Computed properties of RbSn2Cl5 (I4/mcm)

The starting structure is a calculated one from the Materials Cloud three-dimensional crystals database, as copied in the data set Massive Atomic Diversity.

The geometry is from r2SCAN (VASP, 450 eV cutoff) under symmetry constraints. Values from PBEsol (VASP) and the machine-learned potential MACE-MPA-0 follow a separate relaxation.

Computing times, on virtual CPUs of a shared Intel Xeon server
Method | k-points | One run
r2SCAN (VASP) | 4×4×4 | not given
r2SCAN (GPAW) | 4×4×4 | 11 min on 8 CPUs
PBEsol (VASP) | 4×4×4 | not given
SCAN (VASP) | 4×4×4 | not given
mBEEF (VASP) | 4×4×4 | not given
r2SCANh (VASP) | 2×2×2 | not given
HSE06 (VASP) | 2×2×2 | not given
MACE-MPA-0 | n/a | under 1 s on 1 CPU
One run is the wall time to compute the 16-atom cell from scratch, at fixed geometry with those k-points, plus any analysis of its bands, orbitals and charges, which differs between methods.

Formation energy (eV/atom): r2SCAN gives −1.444, PBEsol gives −1.326, MACE-MPA-0 gives −1.396
Bulk modulus (GPa): PBEsol gives 16, MACE-MPA-0 gives 9
Shear modulus (GPa): PBEsol gives 10, MACE-MPA-0 gives 6

At 0 K, PBEsol finds no imaginary vibration at the zone centre, though MACE-MPA-0 finds it unstable, with imaginary vibration at the zone centre (down to 57i cm⁻¹).

Tetragonal, I4/mcm (No. 140), with a = 8.089 Å, c = 14.373 Å
Cl 4c (0, 0, 0), 16l (0.168, 0.332, 0.1311)
Rb 4a (0, 0, 1/4)
Sn 8h (0.322, 0.178, 0)

Sn has 8 Cl at 2.58 to 3.38 Å.